Relaxed structures: HfTiO4

In HfTiO4, a fraction x of the Hf atoms was replaced by Zr. Every composition used one cell of 12 atoms with 2 of these sites, and the atoms and the lattice relaxed.

HfZrTi2O8 (P1), relaxed in PBE (VASP):
12
Lattice="5.0184 0.0079 0.0014 0.0079 5.076 -0.005 -0.8618 -0.0064 5.1303" pbc="T T T"
Zr 3.588 2.749 0.201
O 0.331 1.733 0.557
O 2.06 3.831 1.186
O 2.545 1.184 1.468
O 4.38 3.496 2.117
Ti 0.976 2.234 2.38
Ti 3.184 4.785 2.743
O -0.219 0.952 3.027
O 1.617 3.737 3.654
O 2.091 1.278 3.932
O 3.851 4.29 4.578
Hf 0.583 0.196 4.915
